Relaxed structures: AlTlS2

In AlTlS2, one Al atom in 8 was replaced by Mn or In. All runs used one cell of 32 atoms, in which the atoms and the lattice relaxed.

Mn substituting for Al in AlTlS2 (P63/mmc), 1 in 8, spin-polarized, relaxed in r2SCAN (VASP):
{"group": "P-3m1", "cell": {"a": 7.158, "c": 14.98}, "sites": [["Al", "1a", 0, 0, 0], ["Al", "3e", 0, 0.5, 0], ["Al", "3f", 0, 0.5, 0.5], ["Mn", "1b", 0, 0, 0.5], ["S", "2d", "1/3", "2/3", 0.0874], ["S", "2d", "1/3", "2/3", 0.412], ["S", "6i", 0.1668, 0.3335, 0.9134], ["S", "6i", 0.1696, 0.3391, 0.5869], ["Tl", "2d", "1/3", "2/3", 0.7489], ["Tl", "6i", 0.166, 0.3321, 0.2491]]}

Mn substituting for Al in AlTlS2 (P63/mmc), 1 in 8, spin-polarized, relaxed in PBEsol (VASP):
{"group": "P-3m1", "cell": {"a": 7.07, "c": 14.857}, "sites": [["Al", "1a", 0, 0, 0], ["Al", "3e", 0, 0.5, 0], ["Al", "3f", 0, 0.5, 0.5], ["Mn", "1b", 0, 0, 0.5], ["S", "2d", "1/3", "2/3", 0.0884], ["S", "2d", "1/3", "2/3", 0.4118], ["S", "6i", 0.1658, 0.3316, 0.5872], ["S", "6i", 0.1668, 0.3337, 0.9117], ["Tl", "2d", "1/3", "2/3", 0.75], ["Tl", "6i", 0.1665, 0.333, 0.2487]]}

In substituting for Al in AlTlS2 (P63/mmc), 1 in 8, relaxed in r2SCAN (VASP):
{"group": "P-3m1", "cell": {"a": 7.229, "c": 14.971}, "sites": [["Al", "1a", 0, 0, 0], ["Al", "3e", 0, 0.5, 0], ["Al", "3f", 0, 0.5, 0.5], ["In", "1b", 0, 0, 0.5], ["S", "2d", "1/3", "2/3", 0.0871], ["S", "2d", "1/3", "2/3", 0.4117], ["S", "6i", 0.1666, 0.3332, 0.914], ["S", "6i", 0.1756, 0.3512, 0.5902], ["Tl", "2d", "1/3", "2/3", 0.7517], ["Tl", "6i", 0.1662, 0.3324, 0.2486]]}

In substituting for Al in AlTlS2 (P63/mmc), 1 in 8, relaxed in PBEsol (VASP):
{"group": "P-3m1", "cell": {"a": 7.175, "c": 14.762}, "sites": [["Al", "1a", 0, 0, 0], ["Al", "3e", 0, 0.5, 0], ["Al", "3f", 0, 0.5, 0.5], ["In", "1b", 0, 0, 0.5], ["S", "2d", "1/3", "2/3", 0.089], ["S", "2d", "1/3", "2/3", 0.4099], ["S", "6i", 0.1666, 0.3333, 0.9125], ["S", "6i", 0.1758, 0.3516, 0.5919], ["Tl", "2d", "1/3", "2/3", 0.7535], ["Tl", "6i", 0.1657, 0.3314, 0.2493]]}
